Relaxed structures: Pd2In3

The amount of Ti in Pd2In3 was varied, by putting it in place of one In atom (11-fold site) in cells of 30, 15 and 10 atoms. In each cell the atoms and the lattice relaxed.

Pd2In3 (P-3m1), relaxed in MS2 (VASP):
{"group": "P-3m1", "cell": {"a": 4.522, "c": 5.533}, "sites": [["In", "1a", 0, 0, 0], ["In", "2d", "1/3", "2/3", 0.6437], ["Pd", "2d", "1/3", "2/3", 0.1484]]}

Ti substituting for In (11-fold site) in Pd2In3 (P-3m1), 5.56% Ti, relaxed in r2SCAN (our DFT code):
{"group": "P31m", "cell": {"a": 7.887, "c": 11.057}, "sites": [["In", "1a", 0, 0, 0.1735], ["In", "2b", "1/3", "2/3", 0.178], ["In", "2b", "1/3", "2/3", 0.6786], ["In", "3c", 0, 0.3273, 0.8225], ["In", "3c", 0, 0.3322, 0.3239], ["In", "3c", 0, 0.6633, 0.5045], ["In", "3c", 0, 0.6675, 0.9973], ["Pd", "1a", 0, 0, 0.4241], ["Pd", "1a", 0, 0, 0.9118], ["Pd", "2b", "1/3", "2/3", 0.4269], ["Pd", "2b", "1/3", "2/3", 0.925], ["Pd", "3c", 0, 0.3181, 0.578], ["Pd", "3c", 0, 0.334, 0.0758], ["Ti", "1a", 0, 0, 0.6678]]}

Ti substituting for In (11-fold site) in Pd2In3 (P-3m1), 5.56% Ti, relaxed in PBEsol (our DFT code):
{"group": "P31m", "cell": {"a": 7.839, "c": 10.988}, "sites": [["In", "1a", 0, 0, 0.1741], ["In", "2b", "1/3", "2/3", 0.1783], ["In", "2b", "1/3", "2/3", 0.6791], ["In", "3c", 0, 0.3265, 0.8217], ["In", "3c", 0, 0.3322, 0.3235], ["In", "3c", 0, 0.6635, 0.505], ["In", "3c", 0, 0.6674, 0.9973], ["Pd", "1a", 0, 0, 0.4253], ["Pd", "1a", 0, 0, 0.9135], ["Pd", "2b", "1/3", "2/3", 0.4276], ["Pd", "2b", "1/3", "2/3", 0.9258], ["Pd", "3c", 0, 0.3194, 0.5768], ["Pd", "3c", 0, 0.3341, 0.0749], ["Ti", "1a", 0, 0, 0.6683]]}

Ti substituting for In (11-fold site) in Pd2In3 (P-3m1), 11.1% Ti, relaxed in r2SCAN (our DFT code):
15
Lattice="-2.2746 3.9396 5.5066 -2.2746 -3.9396 5.5066 4.5491 0 5.5066" pbc="T T T"
In -0.002 -0.031 5.49
Pd 2.275 -1.313 6.338
Pd 0 2.626 6.332
Pd -2.275 -1.313 6.457
In -0.035 -2.607 7.441
In -2.274 1.273 7.441
In 2.309 1.334 7.441
Ti -2.275 -1.313 9.147
In 2.275 -1.313 9.078
In 0 2.626 9.071
Pd -0.112 -2.56 10.141
Pd -2.276 1.183 10.141
Pd 2.388 1.377 10.141
In 2.249 -3.922 10.996
In 0.028 0.013 10.996

Ti substituting for In (11-fold site) in Pd2In3 (P-3m1), 11.1% Ti, relaxed in PBEsol (our DFT code):
15
Lattice="-2.2602 3.9147 5.4721 -2.2602 -3.9147 5.4721 4.5204 0 5.4721" pbc="T T T"
In -0.002 -0.029 5.451
Pd 2.26 -1.305 6.291
Pd 0 2.61 6.28
Pd -2.26 -1.305 6.399
In -0.04 -2.587 7.404
In -2.26 1.259 7.404
In 2.3 1.328 7.404
In 2.26 -1.305 9.015
In 0 2.61 9.007
Ti -2.26 -1.305 9.086
Pd -0.103 -2.549 10.091
Pd -2.262 1.185 10.091
Pd 2.365 1.364 10.091
In 2.236 -3.898 10.923
In 0.026 0.013 10.923

Ti substituting for In (11-fold site) in Pd2In3 (P-3m1), 16.7% Ti, relaxed in r2SCAN (our DFT code):
10
Lattice="4.5245 0 0 -2.2623 3.9184 0 0 0 11.0107" pbc="T T T"
In 0 0 0.102
Pd 0 2.612 0.974
In 2.262 1.306 1.957
Ti 0 2.612 3.648
Pd 2.262 1.306 4.593
In 0 0 5.294
Pd 0 2.612 6.333
In 2.262 1.306 7.404
In 0 2.612 9.092
Pd 2.262 1.306 10.151

Ti substituting for In (11-fold site) in Pd2In3 (P-3m1), 16.7% Ti, relaxed in PBEsol (our DFT code):
10
Lattice="4.4958 0 0 -2.2479 3.8935 0 0 0 10.94" pbc="T T T"
In 0 0 0.102
Pd 0 2.596 0.954
In 2.248 1.298 1.958
Ti 0 2.596 3.612
Pd 2.248 1.298 4.581
In 0 0 5.252
Pd 0 2.596 6.28
In 2.248 1.298 7.363
In 0 2.596 9.029
Pd 2.248 1.298 10.098

Ti substituting for In (11-fold site) in Pd2In3 (P-3m1), 16.7% Ti, relaxed in MS2 (VASP):
10
Lattice="4.4998 0 0 -2.2499 3.897 0 0 0 10.9411" pbc="T T T"
In 0 0 0.092
Pd 0 2.598 0.948
In 2.25 1.299 1.952
Ti 0 2.598 3.615
Pd 2.25 1.299 4.579
In 0 0 5.277
Pd 0 2.598 6.282
In 2.25 1.299 7.362
In 0 2.598 9.032
Pd 2.25 1.299 10.095
